Relaxed structures: In4AsSb3

In In4AsSb3, a fraction x of the As atoms was replaced by P. Every composition used one cell of 16 atoms with 2 of these sites, and the atoms and the lattice relaxed.

In4AsSb3 (Amm2), relaxed in WC (SIESTA):
{"group": "Amm2", "cell": {"a": 4.558, "b": 9.125, "c": 12.903}, "sites": [["As", "2b", 0.5, 0, 0.3757], ["In", "2a", 0, 0, 0.0002], ["In", "2a", 0, 0, 0.4919], ["In", "4e", 0.5, 0.24, 0.2542], ["Sb", "2b", 0.5, 0, 0.8738], ["Sb", "4d", 0, 0.2493, 0.625]]}

In8AsPSb6 (Imm2), relaxed in PBE (VASP):
{"group": "Imm2", "cell": {"a": 9.18, "b": 9.193, "c": 13.004}, "sites": [["As", "2b", 0, 0.5, 0.1259], ["In", "4c", 0.2449, 0, 0.7398], ["In", "4c", 0.2497, 0.5, 0.7502], ["In", "4d", 0, 0.2351, 0.5066], ["In", "4d", 0, 0.2606, 0.0041], ["P", "2a", 0, 0, 0.6252], ["Sb", "2a", 0, 0, 0.1237], ["Sb", "2b", 0, 0.5, 0.6234], ["Sb", "8e", 0.2497, 0.2506, 0.3751]]}

In8AsPSb6 (Imm2), relaxed in WC (SIESTA):
{"group": "Imm2", "cell": {"a": 9.075, "b": 9.088, "c": 12.852}, "sites": [["As", "2b", 0, 0.5, 0.1264], ["In", "4c", 0.2451, 0, 0.7399], ["In", "4c", 0.2497, 0.5, 0.7502], ["In", "4d", 0, 0.2354, 0.5064], ["In", "4d", 0, 0.2607, 0.0041], ["P", "2a", 0, 0, 0.6254], ["Sb", "2a", 0, 0, 0.1235], ["Sb", "2b", 0, 0.5, 0.6231], ["Sb", "8e", 0.2496, 0.251, 0.3751]]}

In4PSb3 (Amm2), relaxed in WC (SIESTA):
{"group": "Amm2", "cell": {"a": 4.516, "b": 9.052, "c": 12.805}, "sites": [["In", "2a", 0, 0, 0.0002], ["In", "2a", 0, 0, 0.488], ["In", "4e", 0.5, 0.2347, 0.2564], ["P", "2b", 0.5, 0, 0.3759], ["Sb", "2b", 0.5, 0, 0.8728], ["Sb", "4d", 0, 0.2488, 0.6252]]}
